NaRbSn2I6 (P4/mmm)

This crystal was derived from CsRbSn2Br6 (P4/mmm; itself made from CsSnI3 by substitution) by replacing Br by I, then replacing Cs by Na.

How was it computed?
GPAW relaxed the cell in PBE, with GPAW's PBE PAW data sets, plane waves to 550 eV, Gaussian smearing of 0.02 eV. That geometry also served for the hybrid HSE06 (VASP). A copy was also relaxed with the machine-learned potential PET-OMat-S.

Computing times, on virtual CPUs of a shared server
Method | k-points | One run
PBE (GPAW) | 4×4×2 | 3.2 min on 2 CPUs
r2SCAN (VASP) | 4×4×2 | not given
HSE06 (VASP) | 2×2×1 | not given
PET-OMat-S | n/a | 2.3 s on 1 CPU
One run is the wall time to compute the 10-atom cell from scratch, at fixed geometry with those k-points, plus any analysis of its bands, orbitals and charges, which differs between methods.

A machine-learned potential finds that this structure, once disturbed, distorts and gains at least 93 meV per atom. Spin-orbit coupling is left out of the properties listed below, though the crystal holds I. The formation energy's elemental references include the I2 molecule.

What does the calculation predict?
Method | Band gap (eV) | Formation energy (eV/atom) | Volume per atom (Å³) | Harmonic-mean electron mass (m_e)
PBE | 0.42 | −0.883 | 49.01 | 0.091
HSE06 | 0.95 | n/a | n/a | n/a
PET-OMat-S | n/a | −0.886 | 48.90 | n/a

In PBE the gap is direct; the valence edge is mainly I p and Sn s; the conduction edge is mainly Sn p. PBEsol in the program VASP disagrees on the band gap, giving 0.11 eV.

What is known of its stability?
At 0 K, PET-OMat-S finds it unstable, with imaginary vibration at the zone centre (down to 76i cm⁻¹).

Where are the atoms?
{"space_group": "P4/mmm (No. 123)", "abc_angstrom": [6.257, 6.257, 12.517], "angles": [90, 90, 90], "sites": [["I", "1a", 0, 0, 0], ["I", "4i", 0, 0.5, 0.2406], ["I", "1b", 0, 0, 0.5], ["Rb", "1d", 0.5, 0.5, 0.5], ["Sn", "2g", 0, 0, 0.2483], ["Na", "1c", 0.5, 0.5, 0]]}